Crystal record: Mg4BeCdTe6 (Cm)

Mg4BeCdTe6 was built from ZnTe (P63mc) by replacing 16.7% of the Zn by Cd in an ordered pattern, then replacing Zn by Be, then replacing 80% of the Be by Mg in an ordered pattern.

Method
Our DFT code relaxed the cell in r2SCAN, with our DFT code's soft PAW datasets, plane waves to 500 eV, Gaussian smearing of 0.02 eV. That geometry also served for G0W0@PBEsol (VASP). A copy was also relaxed with PBEsol (our DFT code).

Computing times, on virtual CPUs of a shared AMD EPYC server
Method | k-points | One run
r2SCAN (our DFT code) | 4×4×4 | 2.8 min on 2 CPUs
PBEsol (our DFT code) | 4×4×4 | 1.7 min on 1 CPU
HSE06 (VASP) | 2×3×3 | not given
G0W0@PBEsol (VASP) | 2×2×2 | not given
evGW@r2SCAN (VASP) | 2×2×2 | not given
One run is the wall time to compute the 12-atom cell from scratch, at fixed geometry with those k-points, plus any analysis of its bands, orbitals and charges, which differs between methods.

The G0W0@PBEsol gap is rough, as its basis and k-mesh aren't fully converged. Spin-orbit coupling is left out of the properties listed below, though the crystal holds Te.

Structure
Monoclinic, Cm (No. 8), with a = 7.762 Å, b = 13.458 Å, c = 7.336 Å, β = 90.1°
Cd 2a (0.654, 0, 0.991)
Mg 4b (0.172, 0.1615, 0.993), 4b (0.334, 0.3325, 0.497)
Be 2a (0.333, 0, 0.497)
Te 2a (0.637, 0, 0.605), 4b (0.182, 0.1514, 0.612), 4b (0.335, 0.3313, 0.116), 2a (0.328, 0, 0.159)

Properties
Method | Band gap (eV) | Formation energy (eV/atom) | Volume per atom (Å³) | Mean static permittivity
r2SCAN | 2.80 | −0.857 | 31.93 | 8.1
G0W0@PBEsol | 3.21 | n/a | n/a | n/a
PBEsol | 2.13 | −0.654 | 31.31 | 8.8

In r2SCAN the gap is direct in this ordered cell; the valence edge is mainly Te p; the conduction edge is mainly Mg s and Te s. evGW@r2SCAN tends to overestimate gaps. The self-consistent evGW@r2SCAN in the program VASP gives a band gap of 3.88 eV.

Stability
At 0 K, r2SCAN finds no imaginary vibration at the zone centre. Its r2SCAN energy of mixing from Be5CdTe6 and Mg5CdTe6 in the P31m structure is +16 meV/atom.